Relaxed structures: HfTi3

The outermost plane of Hf on both faces of a (0001) film of HfTi3 was replaced by Al, Zr or In. The film has 16 atoms in its cell. They relaxed, at the in-plane lattice that an earlier step gave it.

A (0001) film of HfTi3, about 9 Å thick, relaxed in PBEsol (VASP):
16
Lattice="5.9595 0 0 -2.9797 5.161 0 0 0 20.0012" pbc="T T F"
Ti 0 1.648 6.61
Hf 2.98 1.72 6.563
Ti -1.552 4.337 6.61
Ti 1.552 4.337 6.61
Ti 1.453 0.839 8.771
Ti 4.506 0.839 8.771
Hf 0 3.441 8.785
Ti 2.98 3.483 8.771
Ti 0 1.678 11.23
Hf 2.98 1.72 11.216
Ti -1.527 4.322 11.23
Ti 1.527 4.322 11.23
Ti 1.427 0.824 13.391
Ti 4.532 0.824 13.391
Hf 0 3.441 13.439
Ti 2.98 3.513 13.391

A (0001) film of HfTi3, about 9 Å thick, with Al for the outermost Hf, spin-polarized, relaxed in PBEsol (VASP):
16
Lattice="5.9595 0 0 -2.9797 5.161 0 0 0 19.9102" pbc="T T F"
Al 2.98 1.72 6.43
Ti 0 1.777 6.617
Ti -1.441 4.272 6.617
Ti 1.441 4.272 6.617
Ti 1.452 0.838 8.681
Ti 4.508 0.838 8.681
Ti 2.98 3.485 8.681
Hf 0 3.441 8.965
Hf 2.98 1.72 10.945
Ti 0 1.676 11.229
Ti -1.528 4.323 11.229
Ti 1.528 4.323 11.229
Ti 1.539 0.889 13.293
Ti 4.42 0.889 13.293
Ti 2.98 3.384 13.293
Al 0 3.441 13.48

A (0001) film of HfTi3, about 9 Å thick, with Zr for the outermost Hf, relaxed in PBEsol (VASP):
16
Lattice="5.9595 0 0 -2.9797 5.161 0 0 0 19.9102" pbc="T T F"
Zr 2.98 1.72 6.46
Ti 0 1.692 6.576
Ti -1.514 4.315 6.576
Ti 1.514 4.315 6.576
Ti 1.443 0.833 8.715
Ti 4.517 0.833 8.715
Ti 2.98 3.495 8.715
Hf 0 3.441 8.788
Hf 2.98 1.72 11.123
Ti 0 1.666 11.195
Ti -1.537 4.328 11.195
Ti 1.537 4.328 11.195
Ti 1.466 0.846 13.334
Ti 4.494 0.846 13.334
Ti 2.98 3.469 13.334
Zr 0 3.441 13.45

A (0001) film of HfTi3, about 9 Å thick, with In for the outermost Hf, spin-polarized, relaxed in PBEsol (VASP):
16
Lattice="5.9595 0 0 -2.9797 5.161 0 0 0 19.9102" pbc="T T F"
In 2.98 1.72 6.213
Ti 0 1.791 6.61
Ti -1.429 4.266 6.61
Ti 1.429 4.266 6.61
Ti 1.436 0.829 8.695
Ti 4.524 0.829 8.695
Ti 2.98 3.503 8.695
Hf 0 3.441 8.979
Hf 2.98 1.72 10.932
Ti 0 1.658 11.215
Ti -1.544 4.332 11.215
Ti 1.544 4.332 11.215
Ti 1.551 0.895 13.301
Ti 4.408 0.895 13.301
Ti 2.98 3.37 13.301
In 0 3.441 13.697
